Relaxed structures: Cu6NbO8

One point defect at a time was put into Cu6NbO8: O vacancy; Cu vacancy. The perfect cell has 30 atoms. Its lattice was held, and the atoms relaxed.

Cu6NbO8 (Fm-3m), relaxed in r2SCAN:
{"group": "Fm-3m", "cell": {"a": 9.137}, "sites": [["Cu", "24d", 0, 0.25, 0.25], ["Nb", "4a", 0, 0, 0], ["O", "32f", 0.1357, 0.1357, 0.1357]]}

Cu6NbO8 (Fm-3m), relaxed in PBEsol:
{"group": "Fm-3m", "cell": {"a": 9.112}, "sites": [["Cu", "24d", 0, 0.25, 0.25], ["Nb", "4a", 0, 0, 0], ["O", "32f", 0.1356, 0.1356, 0.1356]]}

A neutral O vacancy in Cu6NbO8 (Fm-3m), 30-atom cell, relaxed in r2SCAN:
29
Lattice="-4.5684 0 4.5684 -4.5684 0 -4.5684 0 -9.1368 0" pbc="T T T"
O -3.421 -0.947 -3.421
O -5.403 -7.898 -3.308
Cu -2.434 -8.867 -2.434
Cu -4.646 -2.142 -2.373
Cu -4.194 -6.926 -2.275
Cu -2.267 -4.605 -2.267
Cu -6.741 -8.961 -2.173
O -3.463 -3.345 -1.377
O -1.278 -7.946 -1.278
O -5.901 -3.21 -1.332
O -1.298 -1.417 -1.298
O -5.749 -5.73 -1.18
O -3.193 -5.834 -1.083
O -7.876 -7.898 -0.835
Nb -4.754 -4.494 -0.185
Nb -0.216 -0.196 -0.216
Cu -2.41 -2.375 -0.057
Cu -6.942 -2.142 -0.078
Cu -2.121 -6.87 0.117
Cu -6.843 -6.926 0.375
O -5.946 -3.345 1.106
O -3.359 -3.487 1.21
O -1.432 -1.19 1.151
O -5.652 -5.834 1.376
O -3.117 -6.074 1.451
Cu -4.626 -2.375 2.159
Cu -2.3 -4.629 2.268
Cu -4.451 -6.87 2.447
O -3.418 -1.19 3.136

A neutral O vacancy in Cu6NbO8 (Fm-3m), 30-atom cell, relaxed in PBEsol:
29
Lattice="-4.5562 0 4.5562 -4.5562 0 -4.5562 0 -9.1123 0" pbc="T T T"
O -3.392 -0.972 -3.392
O -5.439 -7.891 -3.294
Cu -2.416 -8.851 -2.416
Cu -4.198 -6.95 -2.315
Cu -2.296 -4.62 -2.296
Cu -4.588 -2.169 -2.323
Cu -6.721 -8.98 -2.165
O -1.262 -7.921 -1.262
O -3.418 -3.377 -1.339
O -5.838 -3.166 -1.282
O -1.299 -1.386 -1.299
O -5.766 -5.629 -1.21
O -3.208 -5.872 -1.148
O -7.85 -7.891 -0.883
Nb -0.203 -0.204 -0.203
Nb -4.659 -4.637 -0.102
Cu -2.385 -2.348 -0.067
Cu -6.879 -2.169 -0.032
Cu -2.139 -6.844 0.113
Cu -6.871 -6.95 0.358
O -5.895 -3.377 1.138
O -3.342 -3.334 1.214
O -1.38 -1.214 1.172
O -5.704 -5.872 1.348
O -3.244 -5.842 1.312
Cu -4.623 -2.348 2.171
Cu -2.294 -4.496 2.262
Cu -4.443 -6.844 2.417
O -3.384 -1.214 3.176

A neutral Cu vacancy in Cu6NbO8 (Fm-3m), 30-atom cell, relaxed in r2SCAN:
{"group": "C2/m", "cell": {"a": 9.137, "b": 9.137, "c": 9.137, "beta": 90.0}, "sites": [["Cu", "2a", 0, 0, 0], ["Cu", "2b", 0, 0.5, 0], ["Cu", "2d", 0, 0.5, 0.5], ["Cu", "4e", 0.25, 0.25, 0], ["Cu", "4f", 0.25, 0.25, 0.5], ["Cu", "8j", 0.0008, 0.2556, 0.2449], ["Nb", "4i", 0.2324, 0, 0.2657], ["O", "8j", 0.1089, 0.3644, 0.6127], ["O", "8j", 0.1116, 0.1351, 0.1078], ["O", "8j", 0.1136, 0.3632, 0.8897], ["O", "8j", 0.1249, 0.1469, 0.3721]]}

A neutral Cu vacancy in Cu6NbO8 (Fm-3m), 30-atom cell, relaxed in PBEsol:
{"group": "C2/m", "cell": {"a": 9.112, "b": 9.112, "c": 9.112, "beta": 90.0}, "sites": [["Cu", "2a", 0, 0, 0], ["Cu", "2b", 0, 0.5, 0], ["Cu", "2d", 0, 0.5, 0.5], ["Cu", "4e", 0.25, 0.25, 0], ["Cu", "4f", 0.25, 0.25, 0.5], ["Cu", "8j", 0.0012, 0.2561, 0.2446], ["Nb", "4i", 0.2327, 0, 0.2658], ["O", "8j", 0.1092, 0.3647, 0.6132], ["O", "8j", 0.112, 0.135, 0.1079], ["O", "8j", 0.1144, 0.3641, 0.8891], ["O", "8j", 0.1251, 0.1479, 0.3717]]}
